Computed properties of Zr4LiZn3 (P4/mmm)

Zr4LiZn3 was modelled from Zr4CuZn3 (P4/mmm) by replacing Cu by Li.

Structure relaxed by r2SCAN in our DFT code. Also run on that structure: the hybrid HSE06 (our DFT code). Relaxed separately: PBEsol (our DFT code) and the machine-learned potential PET-OMat-S.

Computing times, on virtual CPUs of a shared AMD EPYC server
Method | k-points | One run
r2SCAN (our DFT code) | 11×11×3 | 41 s on 1 CPU
r2SCAN (GPAW) | 11×11×3 | not given
PBEsol (our DFT code) | 11×11×3 | 25 s on 1 CPU
r2SCAN+SOC (our DFT code) | 11×11×3 | 52 s on 2 CPUs
HSE06 (our DFT code) | 9×9×3 | 42 s on 4 CPUs
HSEsol (our DFT code) | 9×9×3 | 45 s on 4 CPUs
PET-OMat-S | n/a | under 1 s on 1 CPU
One run is the wall time to compute the 8-atom cell from scratch, at fixed geometry with those k-points, plus any analysis of its bands, orbitals and charges, which differs between methods.

The resistivity is only the part that phonons cause in a perfect, ordered crystal, by the Boltzmann equation with harmonic phonons and no thermal expansion. In tests, half of 74 compounds measured 1.1 to 2 times r2SCAN's value, or 1.2 to 2.1 times PBEsol's, in part from their defects. A quarter measured more, carbides often several times as much, and a few about a third less than was computed. The mean over directions is the inverse of the mean conductivity, and is near a polycrystal's value. HSE06 tends to make a metal's bands too wide and its moments too large, so a GGA is often nearer to measurement. The density of states is a broadened average over interpolated bands, and can be 20% or more from the value at the Fermi level itself.

The crystal is tetragonal, P4/mmm (No. 123), with a = 3.310 Å, c = 13.502 Å. Its sites are Li 1c (1/2, 1/2, 0); Zn 1d (1/2, 1/2, 1/2), 2h (1/2, 1/2, 0.2491); Zr 2g (0, 0, 0.1280), 2g (0, 0, 0.3762).

Property | r2SCAN | HSE06 | PBEsol | PET-OMat-S
Formation energy (eV/atom) | −0.154 | n/a | −0.140 | −0.140
Volume per atom (Å³) | 18.49 | n/a | 17.91 | 18.65
Resistivity from phonons at 300 K (mean over directions), in μΩ cm | n/a | n/a | 68.7 | n/a
Bulk modulus (GPa) | n/a | n/a | 94 | 85
Density of states at E_F (states/eV per atom) | 0.65 | 0.54 | 0.65 | n/a
Shear modulus (GPa) | n/a | n/a | 33 | 33

It has no band gap in r2SCAN, and the states at the Fermi level are mainly Zr d. It has none in HSE06 or HSEsol either.

At 0 K, PBEsol finds no imaginary vibration in a supercell of 256 atoms.